Relaxed structures: Sc2HfCu

In Sc2HfCu, every Cu atom was replaced by Li, Mn, Ag or Au. Each began in the structure of Sc2HfCu, and the atoms and the lattice relaxed within its symmetry.

Sc2HfCu (P4/mmm), relaxed in vdW-DF-cx (VASP):
{"group": "P4/mmm", "cell": {"a": 3.138, "c": 7.884}, "sites": [["Cu", "1d", 0.5, 0.5, 0.5], ["Hf", "1c", 0.5, 0.5, 0], ["Sc", "2g", 0, 0, 0.2832]]}

Sc2HfCu (P4/mmm), relaxed in OFR2 (VASP):
{"group": "P4/mmm", "cell": {"a": 3.146, "c": 7.938}, "sites": [["Cu", "1d", 0.5, 0.5, 0.5], ["Hf", "1c", 0.5, 0.5, 0], ["Sc", "2g", 0, 0, 0.2858]]}

Sc2HfCu (P4/mmm), relaxed in LDA (SIESTA):
{"group": "P4/mmm", "cell": {"a": 3.089, "c": 7.682}, "sites": [["Cu", "1d", 0.5, 0.5, 0.5], ["Hf", "1c", 0.5, 0.5, 0], ["Sc", "2g", 0, 0, 0.2842]]}

Sc2HfLi (P4/mmm), relaxed in OFR2 (VASP):
{"group": "P4/mmm", "cell": {"a": 3.183, "c": 8.902}, "sites": [["Hf", "1c", 0.5, 0.5, 0], ["Li", "1d", 0.5, 0.5, 0.5], ["Sc", "2g", 0, 0, 0.241]]}

Sc2HfLi (P4/mmm), relaxed in r2SCAN (VASP):
{"group": "P4/mmm", "cell": {"a": 3.2, "c": 9.011}, "sites": [["Hf", "1c", 0.5, 0.5, 0], ["Li", "1d", 0.5, 0.5, 0.5], ["Sc", "2g", 0, 0, 0.2408]]}

Sc2HfLi (P4/mmm), relaxed in HSE06 (our DFT code):
{"group": "P4/mmm", "cell": {"a": 3.216, "c": 9.02}, "sites": [["Hf", "1c", 0.5, 0.5, 0], ["Li", "1d", 0.5, 0.5, 0.5], ["Sc", "2g", 0, 0, 0.2415]]}

Sc2HfMn (P4/mmm), spin-polarized, unstable to distortion according to a learned potential, relaxed in r2SCAN (VASP) (doubtful):
{"group": "P4/mmm", "cell": {"a": 3.191, "c": 8.429}, "sites": [["Hf", "1c", 0.5, 0.5, 0], ["Mn", "1d", 0.5, 0.5, 0.5], ["Sc", "2g", 0, 0, 0.2689]]}

Sc2HfMn (P4/mmm), spin-polarized, unstable to distortion according to a learned potential, relaxed in HSE06 (our DFT code) (doubtful):
{"group": "P4/mmm", "cell": {"a": 3.287, "c": 8.33}, "sites": [["Hf", "1c", 0.5, 0.5, 0], ["Mn", "1d", 0.5, 0.5, 0.5], ["Sc", "2g", 0, 0, 0.2632]]}

Sc2HfAg (P4/mmm), relaxed in PBEsol (our DFT code):
{"group": "P4/mmm", "cell": {"a": 3.178, "c": 8.193}, "sites": [["Ag", "1d", 0.5, 0.5, 0.5], ["Hf", "1c", 0.5, 0.5, 0], ["Sc", "2g", 0, 0, 0.2644]]}

Sc2HfAg (P4/mmm), relaxed in OFR2 (VASP):
{"group": "P4/mmm", "cell": {"a": 3.192, "c": 8.248}, "sites": [["Ag", "1d", 0.5, 0.5, 0.5], ["Hf", "1c", 0.5, 0.5, 0], ["Sc", "2g", 0, 0, 0.2661]]}

Sc2HfAg (P4/mmm), relaxed in HSE06 (our DFT code):
{"group": "P4/mmm", "cell": {"a": 3.217, "c": 8.481}, "sites": [["Ag", "1d", 0.5, 0.5, 0.5], ["Hf", "1c", 0.5, 0.5, 0], ["Sc", "2g", 0, 0, 0.2629]]}

Sc2HfAu (P4/mmm), relaxed in vdW-DF-cx (VASP):
{"group": "P4/mmm", "cell": {"a": 3.215, "c": 7.956}, "sites": [["Au", "1d", 0.5, 0.5, 0.5], ["Hf", "1c", 0.5, 0.5, 0], ["Sc", "2g", 0, 0, 0.2716]]}

Sc2HfAu (P4/mmm), relaxed in OFR2 (VASP):
{"group": "P4/mmm", "cell": {"a": 3.212, "c": 8.072}, "sites": [["Au", "1d", 0.5, 0.5, 0.5], ["Hf", "1c", 0.5, 0.5, 0], ["Sc", "2g", 0, 0, 0.2742]]}

Sc2HfAu (P4/mmm), relaxed in r2SCAN (VASP):
{"group": "P4/mmm", "cell": {"a": 3.236, "c": 8.154}, "sites": [["Au", "1d", 0.5, 0.5, 0.5], ["Hf", "1c", 0.5, 0.5, 0], ["Sc", "2g", 0, 0, 0.2749]]}

Sc2HfAu (P4/mmm), relaxed in HSE06 (our DFT code):
{"group": "P4/mmm", "cell": {"a": 3.248, "c": 8.195}, "sites": [["Au", "1d", 0.5, 0.5, 0.5], ["Hf", "1c", 0.5, 0.5, 0], ["Sc", "2g", 0, 0, 0.276]]}

Sc2HfAu (P4/mmm), relaxed in LDA (SIESTA):
{"group": "P4/mmm", "cell": {"a": 3.205, "c": 7.626}, "sites": [["Au", "1d", 0.5, 0.5, 0.5], ["Hf", "1c", 0.5, 0.5, 0], ["Sc", "2g", 0, 0, 0.271]]}

Sc2HfAu (P4/mmm), held on the lattice of Sc2HfCu, relaxed in PBEsol (our DFT code):
{"group": "P4/mmm", "cell": {"a": 3.133, "c": 7.872}, "sites": [["Au", "1d", 0.5, 0.5, 0.5], ["Hf", "1c", 0.5, 0.5, 0], ["Sc", "2g", 0, 0, 0.2695]]}

Sc2HfAu (P4/mmm), held on the lattice of Sc2HfCu, relaxed in OFR2 (VASP):
{"group": "P4/mmm", "cell": {"a": 3.146, "c": 7.938}, "sites": [["Au", "1d", 0.5, 0.5, 0.5], ["Hf", "1c", 0.5, 0.5, 0], ["Sc", "2g", 0, 0, 0.2715]]}

Sc2HfAu (P4/mmm), held on the lattice of Sc2HfCu, relaxed in r2SCAN (VASP):
{"group": "P4/mmm", "cell": {"a": 3.167, "c": 8.029}, "sites": [["Au", "1d", 0.5, 0.5, 0.5], ["Hf", "1c", 0.5, 0.5, 0], ["Sc", "2g", 0, 0, 0.272]]}

Sc2HfAu (P4/mmm), held on the lattice of Sc2HfCu, relaxed in HSE06 (our DFT code):
{"group": "P4/mmm", "cell": {"a": 3.198, "c": 8.045}, "sites": [["Au", "1d", 0.5, 0.5, 0.5], ["Hf", "1c", 0.5, 0.5, 0], ["Sc", "2g", 0, 0, 0.2739]]}
